Monoclinic Sc2LaBiO6 from first principles

Sc2LaBiO6 was derived from ScBiO3 (Cc) by replacing 50% of the Bi by La in an ordered pattern.

Method
PBEsol: plane-wave DFT (our DFT code), gave the structure
HSE06: hybrid DFT (our DFT code), at the PBEsol geometry
MACE-MPA-0: machine-learned potential, relaxed for itself

Computing times, on virtual CPUs of a shared AMD EPYC server
Method | k-points | One run
PBEsol (our DFT code) | 4×4×2 | 78 s on 1 CPU
r2SCAN (our DFT code) | 4×4×2 | 59 s on 1 CPU
MGGAC (VASP) | 4×4×2 | not given
HSE06 (our DFT code) | 2×2×1 | 26 s on 1 CPU
DSH (VASP) | 2×2×1 | not given
MACE-MPA-0 | n/a | 1.6 s on 1 CPU
One run is the wall time to compute the 20-atom cell from scratch, at fixed geometry with those k-points, plus any analysis of its bands, orbitals and charges, which differs between methods. One run of DSH (VASP) leaves out the run for its permittivity.

Spin-orbit coupling is left out of the properties listed below, though the crystal holds Bi.

Properties
Property | Method and value
Band gap (eV) | PBEsol gives 3.27, HSE06 gives 4.50
Formation energy (eV/atom) | PBEsol gives −2.996, MACE-MPA-0 gives −3.081
Volume per atom (Å³) | PBEsol gives 13.40, MACE-MPA-0 gives 14.17
Mean static permittivity | PBEsol gives 36.2

In PBEsol the gap is nearly direct; the valence edge is mainly O p. LDA in the program GPAW has no result, as it didn't converge within the allowed steps.

Stability
At 0 K, PBEsol finds no imaginary vibration at the zone centre, though MACE-MPA-0 finds a vibration that is very soft or unstable. Its PBEsol energy of mixing from ScBiO3 and ScLaO3 in the Cc structure is +11 meV/atom.

Structure
{"space_group": "Cc (No. 9)", "abc_angstrom": [9.872, 5.772, 9.983], "angles": [90, 109.55, 90], "sites": [["O", "4a", 0.465, 0.5086, 0.2892], ["O", "4a", 0.484, 0.0025, 0.7789], ["O", "4a", 0.2956, 0.4758, 0.4908], ["O", "4a", 0.2487, 0.0485, 0.9714], ["O", "4a", 0.2117, 0.2057, 0.2178], ["O", "4a", 0.0553, 0.205, 0.5591], ["Sc", "4a", 0.3799, 0.2485, 0.1373], ["Sc", "4a", 0.1355, 0.2589, 0.3812], ["Bi", "4a", 0.0177, 0.1715, 0.0007], ["La", "4a", 0.2684, 0.227, 0.7683]]}